Relaxed structures: V3Co13

One point defect at a time was put into V3Co13: Co-on-V antisite (next to 10 Co and 2 V); Co vacancy (site 6 of 7). The perfect cell has 32 atoms. Its lattice was held, and the atoms relaxed.

V3Co13 (Amm2), spin-polarized, relaxed in r2SCAN (doubtful):
{"group": "Amm2", "cell": {"a": 7.061, "b": 7.102, "c": 7.139}, "sites": [["Co", "2a", 0, 0, 0.4688], ["Co", "2b", 0.5, 0, 0.4731], ["Co", "2b", 0.5, 0, 0.9768], ["Co", "4c", 0.2526, 0, 0.2277], ["Co", "4d", 0, 0.2483, 0.7274], ["Co", "4e", 0.5, 0.2451, 0.2245], ["Co", "8f", 0.2544, 0.2499, 0.4739], ["V", "2a", 0, 0, 0.9892], ["V", "4c", 0.2545, 0, 0.7191]]}

A neutral Co-on-V antisite (next to 10 Co and 2 V) in V3Co13 (Amm2), 32-atom cell, spin-polarized, relaxed in PBEsol (doubtful):
32
Lattice="0 -6.8832 0 6.9963 0 0 0 0 7.0079" pbc="T T T"
V 1.831 -3.442 1.515
V 5.165 -3.442 1.515
Co 3.498 -5.206 1.575
Co 0 -5.146 1.581
Co 0 -1.737 1.581
Co 3.498 -1.677 1.575
Co 1.729 0 1.582
Co 5.267 0 1.582
Co 1.76 -5.156 3.317
Co 5.236 -5.156 3.317
Co 3.498 -3.442 3.342
Co 1.76 -1.727 3.317
Co 5.236 -1.727 3.317
Co 0 0 3.299
Co 3.498 0 3.304
V 0 -3.442 3.473
Co 0 -5.178 5.113
Co 3.498 -5.136 5.075
Co 1.753 -3.442 5.096
Co 5.243 -3.442 5.096
Co 0 -1.706 5.113
Co 3.498 -1.748 5.075
V 1.755 0 5.068
V 5.241 0 5.068
Co 1.749 -5.173 6.829
Co 5.247 -5.173 6.829
Co 0 -3.442 6.803
Co 3.498 -3.442 6.823
Co 1.749 -1.71 6.829
Co 5.247 -1.71 6.829
Co 3.498 0 6.845
Co 0 0 6.887

A neutral Co-on-V antisite (next to 10 Co and 2 V) in V3Co13 (Amm2), 32-atom cell, spin-polarized, relaxed in r2SCAN (doubtful):
32
Lattice="0 -7.1017 0 7.0614 0 0 0 0 7.1389" pbc="T T T"
Co 0 -5.353 1.579
Co 3.531 -5.362 1.604
V 1.789 -3.551 1.574
V 5.273 -3.551 1.574
Co 0 -1.749 1.579
Co 3.531 -1.74 1.604
Co 1.768 0 1.604
Co 5.294 0 1.604
Co 1.789 -5.339 3.39
Co 5.272 -5.339 3.39
Co 3.531 -3.551 3.406
Co 1.789 -1.763 3.39
Co 5.272 -1.763 3.39
Co 0 0 3.358
Co 3.531 0 3.37
V 0 -3.551 3.47
Co 0 -5.33 5.215
Co 3.531 -5.307 5.177
Co 1.786 -3.551 5.196
Co 5.276 -3.551 5.196
Co 0 -1.772 5.215
Co 3.531 -1.795 5.177
V 1.764 0 5.172
V 5.297 0 5.172
Co 0 -3.551 6.925
Co 1.773 -5.336 6.957
Co 5.289 -5.336 6.957
Co 3.531 -3.551 6.95
Co 1.773 -1.766 6.957
Co 5.289 -1.766 6.957
Co 0 0 6.994
Co 3.531 0 6.981

A neutral Co vacancy (site 6 of 7) in V3Co13 (Amm2), 32-atom cell, spin-polarized, relaxed in PBEsol (doubtful):
31
Lattice="0 -6.8832 0 6.9963 0 0 0 0 7.0079" pbc="T T T"
V 1.821 -3.423 1.501
V 5.176 -3.423 1.501
Co 3.498 -5.209 1.563
Co 0 -5.114 1.603
Co 0 -1.792 1.632
Co 3.498 -1.688 1.571
Co 1.718 -0.011 1.596
Co 5.278 -0.011 1.596
Co 3.498 -6.856 3.308
Co 1.764 -5.152 3.288
Co 5.233 -5.152 3.288
Co 1.768 -1.733 3.336
Co 5.228 -1.733 3.336
Co 0 -0.007 3.301
Co 3.498 -3.493 3.386
V 0 -3.451 3.502
V 1.934 -6.772 5.026
V 5.063 -6.772 5.026
Co 0 -5.226 5.12
Co 1.767 -3.488 5.1
Co 5.229 -3.488 5.1
Co 3.498 -1.763 5.077
Co 0 -1.646 5.108
Co 3.498 -6.858 6.842
Co 1.764 -5.191 6.824
Co 5.233 -5.191 6.824
Co 3.498 -3.478 6.791
Co 0 -3.438 6.792
Co 1.772 -1.711 6.802
Co 5.224 -1.711 6.802
V 0 -0.036 6.958

A neutral Co vacancy (site 6 of 7) in V3Co13 (Amm2), 32-atom cell, spin-polarized, relaxed in r2SCAN (doubtful):
31
Lattice="0 -7.1017 0 7.0614 0 0 0 0 7.1389" pbc="T T T"
Co 3.531 -5.353 1.601
Co 0 -5.321 1.624
V 1.785 -3.532 1.564
V 5.276 -3.532 1.564
Co 0 -1.787 1.625
Co 3.531 -1.747 1.599
Co 1.765 -0.015 1.623
Co 5.297 -0.015 1.623
Co 3.531 -0.007 3.337
Co 1.801 -5.332 3.364
Co 5.26 -5.332 3.364
Co 3.531 -3.576 3.419
Co 1.801 -1.771 3.402
Co 5.26 -1.771 3.402
Co 0 -0.006 3.372
V 0 -3.56 3.518
V 1.892 -7.017 5.139
V 5.169 -7.017 5.139
Co 0 -5.347 5.196
Co 1.826 -3.62 5.193
Co 5.235 -3.62 5.193
Co 3.531 -1.815 5.173
Co 0 -1.735 5.192
Co 0 -3.556 6.903
Co 1.794 -1.774 6.936
Co 5.267 -1.774 6.936
V 0 -7.099 7.041
Co 1.81 -5.334 6.961
Co 5.252 -5.334 6.961
Co 3.531 -3.551 6.951
Co 3.531 0 7.001
